Relaxed structures from a DFT study of Te on Si's site in MoSi2 (P6222)

They can include metastable forms and reference structures, such as a clean host or a free molecule. Learned potentials proposed many of the starting structures, and made any amorphous part.

A periodic cell (Mo24Si47Te, charge +2), relaxed in r2SCAN:
72
Lattice="0 -7.9397 -6.5772 0 -7.9397 6.5772 -9.1679 0 -6.5772" pbc="T T T"
Si -8.024 -8.609 -10.941
Mo -8.031 -9.929 -8.767
Si -5.711 -8.591 -8.77
Si -8.047 -7.289 -8.762
Mo -5.729 -5.954 -8.766
Si -7.996 -4.617 -8.758
Te -9.16 -14.593 -6.581
Si -6.789 -13.15 -6.566
Mo -9.167 -11.893 -6.572
Si -6.864 -10.594 -6.579
Si -4.601 -9.246 -6.586
Mo -2.316 -7.955 -6.575
Mo -6.875 -7.941 -6.577
Si -9.159 -6.646 -6.58
Si -4.586 -6.649 -6.58
Si -6.88 -5.268 -6.58
Mo -9.166 -3.971 -6.573
Mo -4.591 -3.961 -6.572
Si -6.859 -2.671 -6.576
Si -5.703 -15.23 -4.378
Mo -7.993 -13.88 -4.352
Si -5.725 -12.552 -4.364
Si -7.999 -11.259 -4.379
Si -3.419 -11.253 -4.388
Mo -5.729 -9.923 -4.389
Mo -1.154 -9.916 -4.382
Si -8.037 -8.621 -4.426
Si -3.481 -8.602 -4.384
Si -5.716 -7.287 -4.393
Mo -3.439 -5.956 -4.386
Mo -8.022 -5.948 -4.406
Si -5.749 -4.618 -4.385
Si -1.177 -4.609 -4.366
Si -8.005 -3.317 -4.386
Si -3.428 -3.314 -4.385
Mo -5.733 -1.985 -4.385
Si -1.216 -7.335 -4.257
Si -7.965 -7.335 -2.33
Si -3.477 -15.23 -2.203
Mo -1.179 -13.885 -2.237
Si -3.438 -12.556 -2.213
Si -5.757 -11.256 -2.19
Si -1.181 -11.261 -2.199
Mo -8.018 -9.918 -2.199
Mo -3.441 -9.928 -2.195
Si -5.683 -8.602 -2.193
Si -1.128 -8.62 -2.154
Si -3.462 -7.289 -2.186
Mo -5.735 -5.957 -2.196
Mo -1.15 -5.948 -2.179
Si -7.988 -4.609 -2.212
Si -3.415 -4.62 -2.192
Si -5.751 -3.317 -2.193
Si -1.175 -3.318 -2.192
Mo -3.441 -1.987 -2.199
Si -2.391 -13.155 -0.015
Si -2.284 -10.595 -0.001
Si -4.577 -9.246 0.006
Si -0.007 -9.234 -0.003
Mo -6.846 -7.956 0.004
Mo -2.288 -7.942 0.006
Si -4.564 -6.649 -0.001
Si -2.301 -5.268 -0.002
Mo -4.572 -3.96 0.002
Si -2.293 -2.672 -0.002
Si -0.011 -1.434 -0.004
Mo -1.143 -9.925 2.185
Si -3.453 -8.589 2.194
Si -1.133 -7.287 2.181
Mo -3.446 -5.951 2.18
Si -1.17 -4.616 2.18
Si -1.139 -8.608 4.363

A periodic cell (Mo24Si47Te), relaxed in r2SCAN:
72
Lattice="0 -7.9397 -6.5772 0 -7.9397 6.5772 -9.1679 0 -6.5772" pbc="T T T"
Si -8.023 -8.6 -10.967
Mo -8.007 -9.916 -8.779
Si -5.71 -8.585 -8.786
Si -8.043 -7.282 -8.78
Mo -5.724 -5.95 -8.775
Si -8.004 -4.617 -8.77
Te -9.15 -14.591 -6.583
Si -6.773 -13.176 -6.567
Si -6.854 -10.6 -6.589
Si -4.597 -9.231 -6.596
Mo -6.874 -7.946 -6.585
Mo -2.356 -7.939 -6.592
Si -9.158 -6.66 -6.589
Si -4.582 -6.653 -6.592
Si -6.877 -5.266 -6.594
Mo -9.165 -3.972 -6.582
Si -6.849 -2.673 -6.6
Si -9.161 -1.435 -6.586
Si -5.702 -15.222 -4.404
Si -5.733 -12.548 -4.374
Si -7.989 -11.271 -4.395
Si -3.409 -11.253 -4.401
Mo -5.713 -9.916 -4.397
Mo -1.142 -9.95 -4.388
Si -8.041 -8.625 -4.431
Si -3.466 -8.61 -4.4
Si -5.706 -7.295 -4.401
Mo -8.012 -5.954 -4.417
Mo -3.43 -5.953 -4.394
Si -5.744 -4.615 -4.397
Si -1.168 -4.615 -4.372
Si -7.996 -3.314 -4.394
Si -3.423 -3.315 -4.393
Mo -5.725 -1.987 -4.394
Mo -7.99 -13.841 -4.324
Si -1.206 -7.347 -4.266
Mo -1.165 -13.875 -2.261
Si -7.952 -7.348 -2.327
Si -3.472 -15.224 -2.215
Si -3.426 -12.552 -2.222
Si -5.757 -11.259 -2.205
Si -1.173 -11.267 -2.209
Mo -8.042 -9.943 -2.225
Mo -3.429 -9.934 -2.206
Si -5.673 -8.62 -2.205
Si -1.116 -8.63 -2.171
Si -3.453 -7.295 -2.194
Mo -5.715 -5.957 -2.211
Mo -1.168 -5.957 -2.172
Si -7.973 -4.611 -2.219
Si -3.409 -4.624 -2.2
Si -5.742 -3.318 -2.203
Si -1.174 -3.321 -2.203
Mo -3.438 -1.986 -2.207
Si -2.378 -13.164 -0.03
Mo -4.589 -11.905 -0.002
Mo 0 -11.882 -0.023
Si -2.278 -10.602 -0.015
Si -4.566 -9.245 -0.009
Si -0.002 -9.229 -0.018
Mo -6.777 -7.993 -0.044
Mo -2.266 -7.945 0.003
Si -4.554 -6.661 -0.009
Si -2.3 -5.273 -0.005
Mo -4.564 -3.969 -0.009
Si -2.295 -2.667 -0.012
Mo -1.146 -9.925 2.171
Si -3.45 -8.587 2.183
Si -1.122 -7.294 2.182
Mo -3.448 -5.95 2.182
Si -1.167 -4.617 2.171
Si -1.131 -8.608 4.372

A periodic cell (Mo24Si47Te, atomic moments summing to 1.6 μB), relaxed in r2SCAN:
72
Lattice="0 -7.9397 -6.5772 0 -7.9397 6.5772 -9.1679 0 -6.5772" pbc="T T T"
Si -8.027 -8.588 -10.955
Mo -8.012 -9.915 -8.78
Si -5.703 -8.579 -8.778
Si -8.043 -7.278 -8.77
Mo -5.719 -5.942 -8.766
Si -7.994 -4.61 -8.767
Te -9.155 -14.564 -6.6
Si -6.785 -13.137 -6.566
Mo -9.146 -11.864 -6.558
Si -6.854 -10.583 -6.586
Si -4.592 -9.226 -6.591
Mo -6.873 -7.934 -6.582
Mo -2.333 -7.937 -6.57
Si -9.157 -6.645 -6.584
Si -4.576 -6.639 -6.587
Si -6.876 -5.255 -6.59
Mo -9.165 -3.965 -6.576
Mo -4.59 -3.956 -6.57
Si -6.855 -2.659 -6.588
Si -5.705 -15.214 -4.386
Si -5.725 -12.539 -4.368
Si -7.987 -11.252 -4.386
Si -3.413 -11.241 -4.393
Mo -5.716 -9.902 -4.396
Mo -1.144 -9.925 -4.395
Si -8.033 -8.615 -4.43
Si -3.468 -8.593 -4.389
Si -5.708 -7.279 -4.398
Mo -8.006 -5.942 -4.42
Mo -3.43 -5.943 -4.387
Si -5.746 -4.607 -4.39
Si -1.168 -4.601 -4.369
Si -7.996 -3.311 -4.39
Si -3.424 -3.305 -4.39
Mo -5.731 -1.975 -4.389
Mo -7.989 -13.865 -4.343
Si -1.195 -7.332 -4.264
Mo -1.168 -13.891 -2.285
Si -7.974 -7.335 -2.337
Si -3.466 -15.214 -2.209
Si -3.425 -12.545 -2.222
Si -1.172 -11.256 -2.197
Si -5.753 -11.241 -2.198
Mo -8.025 -9.924 -2.211
Mo -3.44 -9.913 -2.196
Si -5.68 -8.599 -2.197
Si -1.123 -8.619 -2.163
Si -3.457 -7.281 -2.189
Mo -5.726 -5.949 -2.205
Mo -1.157 -5.936 -2.175
Si -7.99 -4.601 -2.209
Si -3.41 -4.61 -2.196
Si -5.75 -3.307 -2.198
Si -1.172 -3.31 -2.197
Mo -3.436 -1.976 -2.203
Si -2.382 -13.149 -0.027
Si -2.277 -10.591 -0.006
Si -4.574 -9.24 -0.002
Si -0.003 -9.223 -0.012
Mo -6.819 -7.955 -0.014
Mo -2.278 -7.936 0.007
Si -4.564 -6.644 -0.006
Si -2.301 -5.259 -0.003
Mo -4.564 -3.949 -0.004
Si -2.29 -2.663 -0.007
Si -0.004 -1.42 -0.007
Mo -1.152 -9.91 2.182
Si -3.456 -8.574 2.189
Si -1.13 -7.288 2.177
Mo -3.46 -5.938 2.168
Si -1.172 -4.605 2.175
Si -1.129 -8.597 4.366

A periodic cell (Mo24Si47Te, charge +1, atomic moments summing to 0.8 μB), relaxed in r2SCAN:
72
Lattice="0 -7.9397 -6.5772 0 -7.9397 6.5772 -9.1679 0 -6.5772" pbc="T T T"
Si -8.028 -8.603 -10.948
Mo -8.022 -9.921 -8.768
Si -5.712 -8.588 -8.771
Si -8.047 -7.285 -8.766
Mo -5.729 -5.951 -8.764
Si -8.002 -4.619 -8.76
Te -9.158 -14.59 -6.579
Si -6.786 -13.159 -6.564
Si -6.862 -10.595 -6.579
Si -4.601 -9.238 -6.585
Mo -6.876 -7.942 -6.577
Mo -2.337 -7.95 -6.576
Si -9.161 -6.65 -6.58
Si -4.586 -6.651 -6.58
Si -6.881 -5.266 -6.582
Mo -4.593 -3.962 -6.57
Si -6.859 -2.67 -6.581
Si -5.704 -15.226 -4.381
Si -5.732 -12.548 -4.363
Si -7.997 -11.265 -4.382
Si -3.417 -11.252 -4.388
Mo -5.725 -9.918 -4.39
Mo -1.153 -9.932 -4.381
Si -8.04 -8.623 -4.423
Si -3.477 -8.604 -4.385
Si -5.714 -7.29 -4.392
Mo -3.438 -5.954 -4.385
Mo -8.022 -5.949 -4.406
Si -5.75 -4.615 -4.386
Si -1.174 -4.612 -4.365
Si -8.004 -3.314 -4.385
Si -3.428 -3.314 -4.383
Mo -5.733 -1.984 -4.384
Mo -7.992 -13.865 -4.339
Si -1.213 -7.341 -4.258
Si -7.963 -7.34 -2.325
Si -3.476 -15.226 -2.202
Mo -1.177 -13.877 -2.244
Si -3.436 -12.553 -2.212
Si -5.76 -11.256 -2.192
Si -1.181 -11.261 -2.198
Mo -8.032 -9.928 -2.206
Mo -3.441 -9.929 -2.193
Si -5.683 -8.609 -2.192
Si -1.126 -8.623 -2.157
Si -3.462 -7.291 -2.185
Mo -5.728 -5.955 -2.199
Mo -1.162 -5.95 -2.171
Si -7.984 -4.608 -2.211
Si -3.415 -4.62 -2.191
Si -5.75 -3.317 -2.193
Si -1.178 -3.32 -2.193
Mo -3.441 -1.985 -2.198
Si -2.387 -13.157 -0.017
Mo -0.004 -11.884 -0.005
Si -2.284 -10.596 -0.002
Si -4.577 -9.245 0.006
Si -0.008 -9.231 -0.006
Mo -6.821 -7.971 -0.008
Mo -2.281 -7.941 0.01
Si -4.564 -6.653 0.001
Si -2.304 -5.269 0.001
Mo -4.571 -3.964 0.002
Mo 0 -3.97 0.005
Si -2.296 -2.669 -0.003
Si -0.008 -1.433 0
Mo -1.147 -9.924 2.184
Si -3.454 -8.587 2.194
Si -1.13 -7.289 2.186
Mo -3.449 -5.95 2.186
Si -1.172 -4.614 2.181
Si -1.137 -8.607 4.371

A periodic cell (Mo54Si107Te, charge +1, atomic moments summing to 0.8 μB), relaxed in r2SCAN:
162
Lattice="0 0 13.1544 13.7519 0 0 6.876 11.9095 0" pbc="T T T"
Si 4.597 1.286 -0.001
Te 13.75 1.289 0.003
Si 2.39 2.721 0.018
Si 6.875 5.267 -0.001
Si 16.046 5.29 0.002
Si 4.583 6.633 0.001
Si 18.317 9.229 0.002
Si 6.876 10.461 -0.001
Si 11.475 10.599 0.004
Si 3.471 0.644 2.198
Si 8.034 0.646 2.193
Mo 1.173 1.996 2.244
Mo 5.731 1.983 2.194
Mo 10.314 1.979 2.193
Si 3.438 3.329 2.22
Si 7.999 3.318 2.194
Si 12.571 3.337 2.216
Si 5.754 4.617 2.197
Si 10.326 4.621 2.192
Si 14.925 4.624 2.198
Mo 3.439 5.954 2.199
Mo 8.02 5.952 2.192
Mo 12.605 5.954 2.191
Si 5.705 7.282 2.198
Si 10.295 7.287 2.192
Si 14.878 7.288 2.196
Si 8.047 8.577 2.197
Si 12.625 8.585 2.193
Si 17.206 8.579 2.199
Mo 10.314 9.917 2.196
Mo 14.894 9.918 2.196
Mo 19.476 9.918 2.203
Si 8.02 11.233 2.21
Si 17.142 11.239 2.191
Si 12.591 11.255 2.194
Si 12.534 0.592 2.328
Si 1.13 0.643 4.394
Si 5.714 0.645 4.385
Si 10.288 0.64 4.394
Mo 3.448 1.984 4.39
Mo 8.024 1.981 4.382
Mo 12.598 1.985 4.4
Si 5.75 3.317 4.388
Si 10.329 3.321 4.387
Si 14.92 3.33 4.399
Si 3.423 4.622 4.394
Si 8.001 4.614 4.385
Si 12.586 4.624 4.392
Mo 5.731 5.951 4.387
Mo 10.315 5.952 4.381
Mo 14.898 5.954 4.386
Si 8.042 7.284 4.388
Si 12.627 7.29 4.385
Si 17.208 7.286 4.389
Si 5.708 8.573 4.388
Si 10.297 8.582 4.384
Si 14.877 8.583 4.387
Mo 8.022 9.917 4.388
Mo 12.608 9.921 4.384
Mo 17.188 9.918 4.387
Si 19.499 11.225 4.429
Si 10.339 11.257 4.387
Si 14.914 11.255 4.386
Si 4.589 1.298 6.574
Si 9.162 1.298 6.577
Si 13.751 1.293 6.575
Si 2.298 2.669 6.574
Si 6.876 2.665 6.576
Si 11.453 2.668 6.578
Mo 4.586 3.971 6.575
Mo 9.165 3.97 6.571
Mo 13.752 3.97 6.573
Si 6.876 5.268 6.576
Si 11.458 5.273 6.574
Si 16.045 5.273 6.578
Si 4.584 6.633 6.578
Si 9.169 6.633 6.574
Si 13.752 6.636 6.576
Mo 6.877 7.935 6.574
Mo 11.46 7.936 6.572
Mo 16.045 7.936 6.575
Si 9.172 9.234 6.572
Si 13.751 9.238 6.575
Si 18.332 9.233 6.58
Si 6.876 10.596 6.576
Si 11.463 10.605 6.574
Si 16.041 10.605 6.577
Mo 9.168 11.905 6.569
Mo 13.752 11.907 6.573
Mo 18.335 11.904 6.578
Si 8.005 11.225 8.723
Si 3.463 0.64 8.757
Si 8.037 0.645 8.765
Si 12.622 0.643 8.758
Mo 1.149 1.985 8.755
Mo 5.727 1.98 8.773
Mo 10.304 1.983 8.765
Si 3.423 3.32 8.764
Si 8.001 3.316 8.763
Si 12.582 3.33 8.752
Si 5.75 4.614 8.766
Si 10.328 4.622 8.757
Si 14.916 4.625 8.76
Mo 3.437 5.951 8.773
Mo 8.021 5.95 8.768
Mo 12.605 5.954 8.769
Si 5.71 7.283 8.764
Si 10.296 7.285 8.763
Si 14.878 7.29 8.767
Si 8.044 8.573 8.764
Si 12.626 8.584 8.763
Si 17.207 8.582 8.767
Mo 5.731 9.917 8.768
Mo 10.317 9.917 8.768
Mo 14.897 9.92 8.77
Si 12.59 11.255 8.765
Si 17.165 11.255 8.764
Si 1.216 0.593 10.826
Si 10.277 0.643 10.95
Mo 12.577 1.995 10.919
Si 10.312 3.33 10.934
Si 14.936 3.338 10.937
Si 19.484 11.234 10.941
Si 5.717 0.645 10.958
Mo 3.438 1.981 10.96
Mo 8.02 1.982 10.96
Si 5.753 3.318 10.958
Si 3.426 4.621 10.959
Si 7.996 4.616 10.954
Si 12.578 4.625 10.953
Mo 5.73 5.952 10.963
Mo 10.312 5.954 10.957
Mo 14.899 5.956 10.963
Si 8.046 7.282 10.955
Si 12.626 7.291 10.955
Si 17.208 7.288 10.96
Si 5.705 8.577 10.954
Si 10.297 8.578 10.952
Si 14.878 8.585 10.958
Mo 8.025 9.92 10.952
Mo 12.609 9.919 10.959
Mo 17.19 9.919 10.96
Si 10.363 11.241 10.959
Si 14.912 11.255 10.956
Si 11.364 2.724 13.138
Mo 9.159 3.974 13.149
Mo 13.748 3.991 13.147
Mo 11.459 7.938 13.149
Si 9.184 9.229 13.15
Si 16.028 10.599 13.147
Mo 9.204 11.885 13.144
Mo 13.752 11.905 13.149
Mo 18.302 11.892 13.146
Si 9.152 1.287 13.151
Si 6.876 2.665 13.153
Mo 4.594 3.973 13.151
Si 11.456 5.29 13.15
Si 9.168 6.633 13.152
Si 13.752 6.654 13.152
Mo 6.875 7.928 13.15
Mo 16.043 7.938 13.151
Si 13.751 9.239 13.153

A periodic cell (Mo54Si107Te), relaxed in r2SCAN:
162
Lattice="0 0 13.1544 13.7519 0 0 6.876 11.9095 0" pbc="T T T"
Te 13.753 1.29 0.005
Si 2.399 2.708 0.021
Si 16.049 5.288 0.002
Si 4.588 6.63 0.002
Si 18.32 9.232 0.001
Si 11.479 10.602 0
Si 3.468 0.649 2.188
Si 8.037 0.646 2.19
Mo 5.734 1.984 2.193
Mo 10.316 1.978 2.195
Si 3.434 3.329 2.22
Si 8.002 3.316 2.192
Si 12.574 3.336 2.216
Si 5.756 4.618 2.196
Si 10.328 4.62 2.191
Si 14.93 4.622 2.197
Mo 3.443 5.955 2.203
Mo 8.022 5.951 2.194
Mo 12.609 5.951 2.192
Si 5.707 7.28 2.197
Si 10.298 7.286 2.19
Si 14.882 7.285 2.194
Si 8.053 8.579 2.195
Si 12.628 8.584 2.192
Si 17.213 8.578 2.197
Mo 5.731 9.91 2.205
Mo 10.318 9.916 2.197
Mo 14.899 9.915 2.197
Si 8.024 11.231 2.204
Si 17.148 11.234 2.187
Si 12.594 11.255 2.19
Si 12.536 0.59 2.328
Mo 1.172 2.005 2.26
Si 1.132 0.643 4.392
Si 5.717 0.646 4.382
Si 10.292 0.639 4.393
Mo 3.454 1.984 4.389
Mo 8.027 1.979 4.38
Mo 12.595 1.981 4.404
Si 5.753 3.316 4.387
Si 10.332 3.319 4.386
Si 14.921 3.331 4.398
Si 3.428 4.623 4.393
Si 8.005 4.614 4.384
Si 12.588 4.622 4.392
Mo 5.736 5.951 4.387
Mo 10.318 5.951 4.378
Mo 14.9 5.953 4.386
Si 8.045 7.285 4.386
Si 12.63 7.289 4.384
Si 17.211 7.286 4.388
Si 5.713 8.571 4.387
Si 10.301 8.582 4.381
Si 14.882 8.581 4.386
Mo 8.027 9.918 4.387
Mo 12.612 9.92 4.383
Mo 17.191 9.916 4.387
Si 19.502 11.222 4.427
Si 10.343 11.259 4.382
Si 14.917 11.254 4.383
Si 4.592 1.296 6.572
Si 9.165 1.296 6.576
Si 13.753 1.287 6.573
Si 2.302 2.668 6.571
Si 6.88 2.663 6.575
Si 11.456 2.665 6.578
Mo 4.59 3.971 6.572
Mo 9.167 3.97 6.568
Mo 13.756 3.967 6.57
Si 6.879 5.267 6.574
Si 11.46 5.273 6.573
Si 16.047 5.272 6.577
Si 4.588 6.632 6.577
Si 9.173 6.632 6.572
Si 13.756 6.634 6.576
Mo 6.882 7.934 6.57
Mo 11.463 7.934 6.566
Mo 16.049 7.934 6.573
Si 9.176 9.234 6.571
Si 13.754 9.237 6.573
Si 18.335 9.232 6.578
Si 6.88 10.597 6.575
Si 11.467 10.605 6.572
Si 16.046 10.605 6.576
Mo 9.17 11.904 6.565
Mo 13.756 11.906 6.568
Mo 18.341 11.9 6.578
Si 8.006 11.224 8.724
Si 3.468 0.637 8.757
Si 8.04 0.645 8.763
Si 12.628 0.641 8.759
Mo 1.154 1.981 8.754
Mo 5.731 1.975 8.774
Mo 10.307 1.981 8.767
Si 3.426 3.318 8.762
Si 8.003 3.313 8.762
Si 12.587 3.327 8.751
Si 5.754 4.612 8.765
Si 10.331 4.621 8.756
Si 14.921 4.623 8.759
Mo 3.441 5.949 8.774
Mo 8.025 5.947 8.768
Mo 12.609 5.951 8.771
Si 5.713 7.281 8.763
Si 10.299 7.282 8.76
Si 14.881 7.287 8.765
Si 8.047 8.57 8.762
Si 12.63 8.582 8.761
Si 17.212 8.58 8.766
Mo 5.731 9.915 8.767
Mo 10.321 9.913 8.77
Mo 14.901 9.917 8.77
Si 12.594 11.252 8.762
Si 17.169 11.254 8.763
Si 1.222 0.591 10.827
Si 10.283 0.643 10.949
Mo 12.586 1.997 10.915
Si 10.319 3.328 10.933
Si 14.943 3.335 10.937
Si 10.299 8.575 10.949
Mo 8.021 9.912 10.945
Si 19.489 11.232 10.943
Si 5.722 0.644 10.956
Mo 3.446 1.981 10.955
Mo 8.025 1.982 10.958
Si 5.756 3.315 10.956
Si 3.431 4.619 10.959
Si 8.001 4.615 10.953
Si 12.583 4.622 10.953
Mo 5.733 5.951 10.961
Mo 10.315 5.953 10.956
Mo 14.905 5.955 10.96
Si 8.049 7.281 10.953
Si 12.63 7.289 10.953
Si 17.212 7.286 10.96
Si 5.709 8.576 10.952
Si 14.883 8.583 10.957
Mo 12.614 9.915 10.957
Mo 17.193 9.917 10.958
Si 10.366 11.234 10.958
Si 14.917 11.254 10.955
Si 9.157 1.284 13.149
Si 11.371 2.717 13.138
Mo 4.598 3.97 13.149
Mo 9.165 3.971 13.144
Mo 13.75 3.992 13.141
Si 11.46 5.287 13.149
Mo 6.879 7.926 13.147
Mo 11.461 7.936 13.146
Mo 16.046 7.937 13.147
Si 9.189 9.229 13.143
Si 16.034 10.6 13.147
Mo 9.226 11.878 13.124
Mo 13.758 11.903 13.144
Mo 18.297 11.894 13.14
Si 4.598 1.281 13.152
Si 6.881 2.661 13.152
Si 6.878 5.265 13.153
Si 9.172 6.63 13.151
Si 13.756 6.653 13.151
Si 13.753 9.239 13.151
Si 6.887 10.458 13.152

A periodic cell (Mo54Si107Te, charge +2), relaxed in r2SCAN:
162
Lattice="0 0 13.1544 13.7519 0 0 6.876 11.9095 0" pbc="T T T"
Mo 6.875 -0.001 -0.001
Si 4.598 1.291 0.001
Si 9.152 1.291 0
Te 13.751 1.287 0
Si 2.386 2.732 0.018
Si 6.875 2.671 0
Mo 4.594 3.976 0
Mo 13.751 3.99 -0.001
Si 6.875 5.269 0
Si 16.047 5.292 0.003
Si 4.583 6.639 0
Si 9.167 6.639 0.001
Si 13.751 6.656 0
Mo 6.875 7.934 -0.001
Mo 16.043 7.941 0.001
Si 9.183 9.232 -0.001
Si 13.751 9.24 0
Si 18.319 9.231 0.002
Si 6.874 10.468 0
Si 11.475 10.6 0.008
Mo 9.195 11.891 0.002
Si 3.474 0.646 2.204
Si 8.036 0.651 2.197
Mo 1.176 1.996 2.232
Mo 5.733 1.984 2.193
Mo 10.317 1.981 2.191
Si 3.442 3.331 2.22
Si 7.998 3.321 2.195
Si 12.57 3.34 2.215
Si 5.756 4.621 2.197
Si 10.327 4.625 2.194
Si 14.925 4.63 2.2
Mo 3.44 5.958 2.196
Mo 8.021 5.955 2.193
Mo 12.607 5.955 2.19
Si 5.706 7.284 2.196
Si 10.295 7.289 2.194
Si 14.877 7.292 2.197
Si 8.048 8.581 2.199
Si 12.625 8.589 2.195
Si 17.205 8.584 2.2
Mo 10.315 9.922 2.196
Mo 14.897 9.922 2.194
Mo 19.476 9.926 2.199
Si 8.019 11.238 2.214
Si 17.14 11.244 2.194
Si 12.591 11.257 2.198
Si 12.535 0.597 2.329
Si 1.129 0.647 4.395
Si 5.711 0.65 4.388
Si 10.287 0.646 4.395
Mo 3.444 1.987 4.391
Mo 8.021 1.985 4.383
Mo 12.601 1.99 4.397
Si 5.75 3.319 4.389
Si 10.328 3.322 4.387
Si 14.922 3.332 4.399
Si 3.421 4.627 4.395
Si 8 4.619 4.386
Si 12.586 4.629 4.393
Mo 5.73 5.954 4.385
Mo 10.312 5.954 4.381
Mo 14.897 5.957 4.386
Si 8.041 7.286 4.389
Si 12.626 7.291 4.385
Si 17.207 7.289 4.39
Si 5.706 8.579 4.388
Si 10.295 8.585 4.386
Si 14.876 8.589 4.389
Mo 8.018 9.92 4.387
Mo 12.605 9.924 4.385
Mo 17.186 9.922 4.389
Si 19.498 11.227 4.43
Si 10.338 11.257 4.39
Si 14.914 11.257 4.388
Si 4.587 1.3 6.577
Si 9.163 1.3 6.578
Si 13.751 1.299 6.577
Si 2.296 2.673 6.577
Si 6.875 2.669 6.578
Si 11.453 2.673 6.578
Mo 4.585 3.971 6.578
Mo 9.165 3.971 6.574
Mo 13.751 3.974 6.576
Si 6.875 5.269 6.578
Si 11.457 5.274 6.575
Si 16.045 5.274 6.58
Si 4.583 6.635 6.579
Si 9.167 6.635 6.576
Si 13.751 6.64 6.578
Mo 6.875 7.935 6.576
Mo 11.459 7.938 6.574
Mo 16.043 7.937 6.578
Si 9.17 9.233 6.574
Si 13.751 9.239 6.578
Si 18.332 9.233 6.581
Si 6.875 10.596 6.578
Si 11.462 10.607 6.577
Si 16.039 10.607 6.578
Mo 9.168 11.905 6.573
Mo 13.751 11.908 6.576
Mo 18.334 11.905 6.579
Si 8.004 11.226 8.725
Si 3.462 0.646 8.759
Si 8.038 0.65 8.767
Si 12.621 0.648 8.759
Mo 1.148 1.99 8.758
Mo 5.727 1.984 8.773
Mo 10.305 1.987 8.764
Si 3.421 3.322 8.767
Si 8 3.319 8.765
Si 12.58 3.331 8.755
Si 5.75 4.619 8.768
Si 10.328 4.627 8.759
Si 14.915 4.629 8.761
Mo 3.438 5.954 8.775
Mo 8.02 5.955 8.771
Mo 12.604 5.957 8.77
Si 5.71 7.285 8.766
Si 10.295 7.289 8.765
Si 14.876 7.291 8.769
Si 8.043 8.579 8.767
Si 12.626 8.589 8.765
Si 17.206 8.586 8.769
Mo 5.731 9.92 8.769
Mo 10.316 9.922 8.767
Mo 14.896 9.924 8.771
Si 12.588 11.258 8.767
Si 17.164 11.257 8.765
Si 1.214 0.597 10.825
Si 10.275 0.646 10.95
Mo 12.575 1.995 10.923
Si 10.309 3.331 10.934
Si 14.933 3.34 10.939
Si 19.483 11.239 10.94
Si 5.713 0.65 10.957
Mo 3.433 1.982 10.965
Mo 8.017 1.984 10.963
Si 5.753 3.321 10.959
Si 3.422 4.625 10.961
Si 7.994 4.621 10.957
Si 12.577 4.63 10.954
Mo 5.728 5.955 10.963
Mo 10.31 5.958 10.96
Mo 14.895 5.956 10.966
Si 8.044 7.284 10.958
Si 12.625 7.292 10.957
Si 17.207 7.29 10.961
Si 5.702 8.581 10.956
Si 10.296 8.585 10.954
Si 14.876 8.589 10.96
Mo 8.025 9.927 10.957
Mo 12.605 9.923 10.961
Mo 17.187 9.922 10.96
Si 10.361 11.244 10.96
Si 14.911 11.258 10.956
Si 11.364 2.731 13.137
Si 16.026 10.6 13.147
Mo 9.155 3.977 13.152
Si 11.455 5.292 13.152
Mo 11.459 7.942 13.152
Mo 18.306 11.891 13.151

A periodic cell (Mo24Si47Te, charge +2), relaxed in HSE06:
72
Lattice="0 -7.9397 -6.5772 0 -7.9397 6.5772 -9.1679 0 -6.5772" pbc="T T T"
Si -8.023 -8.612 -10.94
Mo -8.03 -9.927 -8.768
Si -5.71 -8.59 -8.769
Si -8.044 -7.289 -8.763
Mo -5.727 -5.952 -8.765
Si -7.997 -4.617 -8.759
Te -9.163 -14.593 -6.58
Si -6.789 -13.148 -6.568
Mo -4.576 -11.899 -6.576
Si -6.867 -10.592 -6.58
Si -4.601 -9.247 -6.587
Mo -2.312 -7.951 -6.58
Mo -6.876 -7.941 -6.577
Si -9.161 -6.644 -6.58
Si -4.588 -6.649 -6.581
Si -6.88 -5.268 -6.58
Mo -4.591 -3.961 -6.572
Si -6.859 -2.667 -6.575
Si -5.702 -15.229 -4.377
Mo -7.994 -13.884 -4.358
Si -5.725 -12.554 -4.364
Si -8.001 -11.259 -4.379
Si -3.42 -11.253 -4.388
Mo -5.73 -9.925 -4.389
Mo -1.153 -9.916 -4.385
Si -8.037 -8.623 -4.425
Si -3.48 -8.604 -4.386
Si -5.717 -7.288 -4.392
Mo -3.436 -5.959 -4.386
Mo -8.022 -5.949 -4.402
Si -5.747 -4.619 -4.385
Si -1.178 -4.608 -4.366
Si -8.004 -3.317 -4.386
Si -3.429 -3.313 -4.384
Mo -5.733 -1.984 -4.383
Si -1.217 -7.335 -4.257
Si -7.964 -7.335 -2.329
Si -3.475 -15.23 -2.204
Mo -1.176 -13.887 -2.228
Si -3.438 -12.555 -2.213
Si -5.755 -11.256 -2.19
Si -1.178 -11.261 -2.199
Mo -8.017 -9.918 -2.198
Mo -3.44 -9.927 -2.195
Si -5.684 -8.603 -2.191
Si -1.128 -8.62 -2.154
Si -3.462 -7.289 -2.187
Mo -5.737 -5.959 -2.195
Mo -1.149 -5.95 -2.183
Si -7.987 -4.606 -2.212
Si -3.417 -4.618 -2.192
Si -5.749 -3.316 -2.194
Si -1.175 -3.319 -2.193
Mo -3.438 -1.985 -2.2
Si -2.391 -13.155 -0.013
Mo 0 -11.9 0.004
Si -2.285 -10.594 0
Si -4.577 -9.247 0.007
Si -0.007 -9.236 -0.003
Mo -6.853 -7.951 0.009
Mo -2.29 -7.942 0.004
Si -4.566 -6.649 0
Si -2.301 -5.267 -0.003
Mo 0.001 -3.965 0.003
Si -2.296 -2.669 -0.004
Si -0.01 -1.436 -0.005
Mo -1.142 -9.925 2.185
Si -3.453 -8.591 2.193
Si -1.135 -7.287 2.182
Mo -3.445 -5.951 2.181
Si -1.169 -4.618 2.181
Si -1.14 -8.609 4.362
